Rh3Cd2In (P4/mmm)

Rh3Cd2In was modelled from Rh3Zn2In (P4/mmm) by replacing Zn by Cd.

Structure relaxed by r2SCAN in our DFT code. Relaxed separately: the hybrid HSE06 (our DFT code), PBEsol (our DFT code) and the machine-learned potential SevenNet-0.

Computing times, on virtual CPUs of a shared Intel Xeon server
Method | k-points | One run
r2SCAN (our DFT code) | 12×12×4 | 2.7 min on 1 CPU
PBEsol (our DFT code) | 12×12×4 | 2.6 min on 1 CPU
r2SCAN (our DFT code, second run) | 12×12×4 | 1.8 min on 1 CPU
MS0 (VASP) | 12×12×4 | not given
HSE06 (our DFT code) | 10×10×3 | 1.9 min on 4 CPUs
SevenNet-0 | n/a | under 1 s on 1 CPU
One run is the wall time to compute the 6-atom cell from scratch, at fixed geometry with those k-points, plus any analysis of its bands, orbitals and charges, which differs between methods.

HSE06 tends to make a metal's bands too wide and its moments too large, so a GGA is often nearer to measurement. The density of states is a broadened average over interpolated bands, and can be 20% or more from the value at the Fermi level itself.

Property | Method and value
Formation energy (eV/atom) | r2SCAN gives −0.291, HSE06 gives −0.397, PBEsol gives −0.221, SevenNet-0 gives −0.245
Volume per atom (Å³) | r2SCAN gives 16.30, HSE06 gives 16.27, PBEsol gives 15.99, SevenNet-0 gives 16.95
Bulk modulus (GPa) | r2SCAN gives 159, HSE06 gives 156, PBEsol gives 167, SevenNet-0 gives 145
Density of states at E_F (states/eV per atom) | r2SCAN gives 0.44, HSE06 gives 0.34, PBEsol gives 0.47
Shear modulus (GPa) | r2SCAN gives 65, HSE06 gives 67, PBEsol gives 67, SevenNet-0 gives 40
Debye temperature from elasticity (K) | r2SCAN gives 321, HSE06 gives 324, PBEsol gives 323, SevenNet-0 gives 253
Highest phonon at Γ (cm⁻¹) | HSE06 gives 193, PBEsol gives 197, SevenNet-0 gives 158

It has no band gap in r2SCAN, and the states at the Fermi level are mainly Rh d. It has none in HSE06 either.

At 0 K, PBEsol finds no imaginary vibration at the zone centre.

The crystal is tetragonal, P4/mmm (No. 123), with a = 3.192 Å, c = 9.596 Å. Its sites are Cd 2h (1/2, 1/2, 0.165); Rh 1a (0, 0, 0), 2g (0, 0, 0.338); In 1d (1/2, 1/2, 1/2).